Relaxed structures: NaCuS

Biaxial strain was applied to NaCuS in the (001) plane. Positive strain is tensile. The atoms and the rest of the lattice relaxed, so that the only stress is the imposed one.

NaCuS (P4/nmm), relaxed in PBEsol (GPAW):
{"group": "P4/nmm", "origin": 2, "cell": {"a": 3.862, "c": 6.59}, "sites": [["Cu", "2b", 0.25, 0.75, 0.5], ["Na", "2c", 0.25, 0.25, 0.8453], ["S", "2c", 0.25, 0.25, 0.2819]]}

NaCuS (P4/nmm), +1% biaxial strain in the (001) plane, relaxed in PBEsol (GPAW):
{"group": "P4/nmm", "origin": 2, "cell": {"a": 3.901, "c": 6.534}, "sites": [["Cu", "2b", 0.25, 0.75, 0.5], ["Na", "2c", 0.25, 0.25, 0.8444], ["S", "2c", 0.25, 0.25, 0.2831]]}

NaCuS (P4/nmm), +1% biaxial strain in the (001) plane, relaxed in LDA (VASP):
{"group": "P4/nmm", "origin": 2, "cell": {"a": 3.842, "c": 6.422}, "sites": [["Cu", "2b", 0.25, 0.75, 0.5], ["Na", "2c", 0.25, 0.25, 0.8452], ["S", "2c", 0.25, 0.25, 0.2819]]}

NaCuS (P4/nmm), +1% biaxial strain in the (001) plane, relaxed in r2SCAN (GPAW):
{"group": "P4/nmm", "origin": 2, "cell": {"a": 3.929, "c": 6.562}, "sites": [["Cu", "2b", 0.25, 0.75, 0.5], ["Na", "2c", 0.25, 0.25, 0.844], ["S", "2c", 0.25, 0.25, 0.2803]]}

NaCuS (P4/nmm), +2% biaxial strain in the (001) plane, relaxed in PBEsol (GPAW):
{"group": "P4/nmm", "origin": 2, "cell": {"a": 3.94, "c": 6.479}, "sites": [["Cu", "2b", 0.25, 0.75, 0.5], ["Na", "2c", 0.25, 0.25, 0.8435], ["S", "2c", 0.25, 0.25, 0.2844]]}

NaCuS (P4/nmm), +2% biaxial strain in the (001) plane, relaxed in LDA (VASP):
{"group": "P4/nmm", "origin": 2, "cell": {"a": 3.88, "c": 6.368}, "sites": [["Cu", "2b", 0.25, 0.75, 0.5], ["Na", "2c", 0.25, 0.25, 0.8442], ["S", "2c", 0.25, 0.25, 0.2832]]}

NaCuS (P4/nmm), +2% biaxial strain in the (001) plane, relaxed in r2SCAN (GPAW):
{"group": "P4/nmm", "origin": 2, "cell": {"a": 3.968, "c": 6.507}, "sites": [["Cu", "2b", 0.25, 0.75, 0.5], ["Na", "2c", 0.25, 0.25, 0.843], ["S", "2c", 0.25, 0.25, 0.2816]]}

NaCuS (P4/nmm), +3% biaxial strain in the (001) plane, relaxed in PBEsol (GPAW):
{"group": "P4/nmm", "origin": 2, "cell": {"a": 3.978, "c": 6.423}, "sites": [["Cu", "2b", 0.25, 0.75, 0.5], ["Na", "2c", 0.25, 0.25, 0.8428], ["S", "2c", 0.25, 0.25, 0.2857]]}

NaCuS (P4/nmm), +3% biaxial strain in the (001) plane, relaxed in LDA (VASP):
{"group": "P4/nmm", "origin": 2, "cell": {"a": 3.918, "c": 6.312}, "sites": [["Cu", "2b", 0.25, 0.75, 0.5], ["Na", "2c", 0.25, 0.25, 0.8432], ["S", "2c", 0.25, 0.25, 0.2845]]}

NaCuS (P4/nmm), +3% biaxial strain in the (001) plane, relaxed in r2SCAN (GPAW):
{"group": "P4/nmm", "origin": 2, "cell": {"a": 4.007, "c": 6.453}, "sites": [["Cu", "2b", 0.25, 0.75, 0.5], ["Na", "2c", 0.25, 0.25, 0.8422], ["S", "2c", 0.25, 0.25, 0.283]]}

NaCuS (P4/nmm), +3% biaxial strain in the (001) plane, other dimensions held, relaxed in PBEsol (GPAW):
{"group": "P4/nmm", "origin": 2, "cell": {"a": 3.978, "c": 6.591}, "sites": [["Cu", "2b", 0.25, 0.75, 0.5], ["Na", "2c", 0.25, 0.25, 0.8411], ["S", "2c", 0.25, 0.25, 0.2883]]}

NaCuS (P4/nmm), +3% biaxial strain in the (001) plane, other dimensions held, relaxed in LDA (VASP):
{"group": "P4/nmm", "origin": 2, "cell": {"a": 3.918, "c": 6.477}, "sites": [["Cu", "2b", 0.25, 0.75, 0.5], ["Na", "2c", 0.25, 0.25, 0.8422], ["S", "2c", 0.25, 0.25, 0.2872]]}

NaCuS (P4/nmm), +3% biaxial strain in the (001) plane, other dimensions held, relaxed in r2SCAN (GPAW):
{"group": "P4/nmm", "origin": 2, "cell": {"a": 4.007, "c": 6.619}, "sites": [["Cu", "2b", 0.25, 0.75, 0.5], ["Na", "2c", 0.25, 0.25, 0.841], ["S", "2c", 0.25, 0.25, 0.2851]]}
